Crystal record: Ti3Ru2Mg3 (P-62m)

Ti3Ru2Mg3 was derived from Ti3Rh2In3 (P-62m) by replacing Rh by Ru, then replacing In by Mg.

We optimised the atoms and lattice with plane-wave r2SCAN in VASP, keeping the symmetry. For comparison we relaxed it with PBEsol (VASP), the machine-learned potential MACE-MPA-0 and optPBE-vdW (VASP).

Computing times, on virtual CPUs of a shared AMD EPYC server
Method | k-points | One run
r2SCAN (VASP) | 6×6×13 | 4.1 min on 2 CPUs
PBEsol (VASP) | 6×6×13 | 2.5 min on 1 CPU
optPBE-vdW (VASP) | 6×6×13 | 4.1 min on 1 CPU
MACE-MPA-0 | n/a | under 1 s on 1 CPU
One run is the wall time to compute the 8-atom cell from scratch, at fixed geometry with those k-points, plus any analysis of its bands, orbitals and charges, which differs between methods.

optPBE-vdW is a nonlocal van der Waals functional whose exchange was fitted to molecular dimers. The density of states is a broadened average over interpolated bands, and can be 20% or more from the value at the Fermi level itself.

The crystal is hexagonal (P-62m). Its primitive cell in fractional coordinates:
a, b, c = 7.265, 7.265, 3.025 Å; α, β, γ = 90°, 90°, 120°
Ti 0 0.5708 0
Ti 0.5708 0 0
Ti 0.4292 0.4292 0
Ru 0.6667 0.3333 0.5
Ru 0.3333 0.6667 0.5
Mg 0 0.2317 0.5
Mg 0.2317 0 0.5
Mg 0.7683 0.7683 0.5

At 0 K, MACE-MPA-0 finds it unstable, with imaginary vibration in a supercell of 32 atoms (down to 26i cm⁻¹).

Method | Formation energy (eV/atom) | Volume per atom (Å³) | Bulk modulus (GPa) | Density of states at E_F (states/eV per atom)
r2SCAN | −0.216 | 17.28 | n/a | 0.81
PBEsol | −0.166 | 16.93 | n/a | 0.87
MACE-MPA-0 | −0.206 | 17.30 | 96 | n/a
optPBE-vdW | −0.204 | 17.52 | n/a | 0.91

It has no band gap in r2SCAN, and the states at the Fermi level are mainly Ti d.